Relaxed structures: Ba2BiTaO6

One point defect at a time was put into Ba2BiTaO6: O vacancy; Ta-on-Ba antisite; Bi vacancy. The perfect cell has 40 atoms. Its lattice was held, and the atoms relaxed.

Ba2BiTaO6 (R-3), relaxed in SG4 (VASP):
{"group": "R-3", "cell": {"a": 6.073, "c": 14.603}, "sites": [["Ba", "6c", 0, 0, 0.2518], ["Bi", "3a", 0, 0, 0], ["O", "18f", 0.0307, 0.5764, 0.2451], ["Ta", "3b", 0, 0, 0.5]]}

A neutral O vacancy in Ba2BiTaO6 (R-3), 40-atom cell, relaxed in r2SCAN (our DFT code):
39
Lattice="0 7.0367 4.9057 -6.094 -3.5184 4.9057 6.094 -3.5184 4.9057" pbc="T T T"
Ta -2.987 -1.707 2.425
O -1.402 -2.221 3.417
O 2.815 -0.093 3.488
O -1.264 2.418 3.48
Ba 0.097 0.067 3.617
Bi 6.023 -3.442 4.918
Bi -0.024 -3.545 4.964
O 4.684 0.376 5.993
Ba -0.009 3.581 5.985
Ba -3.054 -1.85 6.11
Ba 2.99 -1.697 6.125
O -1.721 -4.222 6.175
O 4.284 -3.993 6.174
O -5.701 -1.72 6.224
O 0.771 1.044 6.178
O 1.578 5.699 6.226
O -0.048 -1.719 6.38
O -1.88 0.405 6.663
Ta -0.122 0.01 7.379
O 5.671 1.564 8.395
O -4.179 4.262 8.435
O -1.362 -5.735 8.544
O 1.44 -0.727 8.485
O -4.578 -0.505 8.48
Ba 3.013 1.754 8.523
O 2.831 -3.61 8.569
Ba 0.079 -3.519 8.604
O 1.994 4.242 8.622
Ba -3.087 1.722 8.689
O -0.372 1.339 8.787
Bi -2.77 -1.736 9.721
Bi 2.99 -1.81 9.829
O 3.342 0.412 10.911
O 1.237 -2.439 11.048
Ba 0.094 0.065 11.143
O -2.558 0.151 11.213
O 1.476 2.508 11.196
Ta 0.005 -3.536 12.241
Ta -3.003 1.735 12.285

A neutral O vacancy in Ba2BiTaO6 (R-3), 40-atom cell, relaxed in PBEsol (our DFT code):
39
Lattice="0 7.0115 4.863 -6.0721 -3.5058 4.863 6.0721 -3.5058 4.863" pbc="T T T"
Ta -2.978 -1.71 2.41
O -1.356 -2.22 3.375
O 2.766 -0.069 3.442
O -1.26 2.388 3.468
Ba 0.094 0.068 3.555
Bi -0.026 -3.518 4.892
Bi 6.03 -3.444 4.86
Bi -3.066 1.726 4.894
O 4.672 0.326 5.924
Ba -0.015 3.564 5.919
O -1.768 -4.193 6.08
O 4.248 -3.986 6.102
Ba -3.026 -1.836 6.068
Ba 2.995 -1.695 6.078
O 0.75 1.039 6.054
O -5.638 -1.718 6.202
O 1.531 5.659 6.166
O -0.07 -1.721 6.351
O -1.892 0.418 6.605
Ta -2.992 -5.268 7.316
Ta -6.059 -0.015 7.272
Ta -0.113 0.021 7.298
O -1.341 -5.667 8.443
O 1.448 -0.684 8.395
O -4.555 -0.488 8.449
O 5.616 1.556 8.352
O -4.133 4.179 8.375
O 2.807 -3.636 8.504
Ba 0.091 -3.482 8.535
Ba 3.002 1.766 8.488
Ba -3.059 1.699 8.629
O 2.002 4.231 8.587
O -0.366 1.365 8.699
Bi -2.777 -1.726 9.656
O 3.358 0.38 10.798
O 1.205 -2.391 10.976
Ba 0.083 0.079 11.036
O -2.553 0.147 11.117
O 1.464 2.44 11.107

A neutral Ta-on-Ba antisite in Ba2BiTaO6 (R-3), 40-atom cell, spin-polarized, relaxed in r2SCAN (our DFT code):
{"group": "R3", "cell": {"a": 12.188, "c": 14.717}, "sites": [["Ba", "3a", 0, 0, 0.7482], ["Ba", "9b", 0.1616, 0.826, 0.5818], ["Ba", "9b", 0.1737, 0.8238, 0.08], ["Bi", "3a", 0, 0, 0.0251], ["Bi", "9b", 0.1653, 0.3342, 0.3293], ["O", "9b", 0.0084, 0.2857, 0.236], ["O", "9b", 0.0267, 0.7329, 0.7626], ["O", "9b", 0.0612, 0.1561, 0.4393], ["O", "9b", 0.0811, 0.8465, 0.9267], ["O", "9b", 0.1197, 0.4514, 0.4337], ["O", "9b", 0.1507, 0.097, 0.5942], ["O", "9b", 0.1621, 0.1444, 0.2242], ["O", "9b", 0.1819, 0.4642, 0.732], ["Ta", "3a", 0, 0, 0.2207], ["Ta", "3a", 0, 0, 0.5049], ["Ta", "9b", 0.1548, 0.3356, 0.8272]]}

A neutral Ta-on-Ba antisite in Ba2BiTaO6 (R-3), 40-atom cell, spin-polarized, relaxed in PBEsol (our DFT code):
{"group": "R3", "cell": {"a": 12.144, "c": 14.589}, "sites": [["Ba", "3a", 0, 0, 0.7444], ["Ba", "9b", 0.1625, 0.8276, 0.5817], ["Ba", "9b", 0.1726, 0.8268, 0.0818], ["Bi", "3a", 0, 0, 0.0234], ["Bi", "9b", 0.0013, 0.501, 0.9975], ["O", "9b", 0.0044, 0.2827, 0.2383], ["O", "9b", 0.0231, 0.7305, 0.7628], ["O", "9b", 0.0578, 0.157, 0.4359], ["O", "9b", 0.077, 0.8432, 0.9288], ["O", "9b", 0.122, 0.4536, 0.4352], ["O", "9b", 0.1502, 0.0998, 0.5914], ["O", "9b", 0.1615, 0.1475, 0.2229], ["O", "9b", 0.1816, 0.4619, 0.7316], ["Ta", "3a", 0, 0, 0.2208], ["Ta", "3a", 0, 0, 0.5032], ["Ta", "9b", 0.1555, 0.3345, 0.8282]]}

A neutral Bi vacancy in Ba2BiTaO6 (R-3), 40-atom cell, relaxed in r2SCAN (our DFT code):
{"group": "R-3", "cell": {"a": 12.188, "c": 14.717}, "sites": [["Ba", "6c", 0, 0, 0.2284], ["Ba", "18f", 0.0265, 0.5132, 0.7432], ["Bi", "9e", 0, 0.5, 0], ["O", "18f", 0.0086, 0.7437, 0.7544], ["O", "18f", 0.0089, 0.2431, 0.754], ["O", "18f", 0.0632, 0.1559, 0.4212], ["O", "18f", 0.0837, 0.8987, 0.9093], ["Ta", "3b", 0, 0, 0.5], ["Ta", "9d", 0, 0.5, 0.5]]}

A neutral Bi vacancy in Ba2BiTaO6 (R-3), 40-atom cell, relaxed in PBEsol (our DFT code):
{"group": "R-3", "cell": {"a": 12.144, "c": 14.589}, "sites": [["Ba", "6c", 0, 0, 0.2185], ["Ba", "18f", 0.0192, 0.5097, 0.7423], ["Bi", "9e", 0, 0.5, 0], ["O", "18f", 0.0051, 0.2322, 0.7586], ["O", "18f", 0.0136, 0.738, 0.7495], ["O", "18f", 0.06, 0.1567, 0.422], ["O", "18f", 0.0705, 0.884, 0.9103], ["Ta", "3b", 0, 0, 0.5], ["Ta", "9d", 0, 0.5, 0.5]]}

A neutral Bi vacancy in Ba2BiTaO6 (R-3), 40-atom cell, relaxed in SG4 (VASP):
{"group": "R-3", "cell": {"a": 12.145, "c": 14.603}, "sites": [["Ba", "6c", 0, 0, 0.2195], ["Ba", "18f", 0.0201, 0.5099, 0.7423], ["Bi", "9e", 0, 0.5, 0], ["O", "18f", 0.0057, 0.2326, 0.7578], ["O", "18f", 0.0128, 0.7375, 0.7502], ["O", "18f", 0.0588, 0.1566, 0.4219], ["O", "18f", 0.0712, 0.8853, 0.9104], ["Ta", "3b", 0, 0, 0.5], ["Ta", "9d", 0, 0.5, 0.5]]}
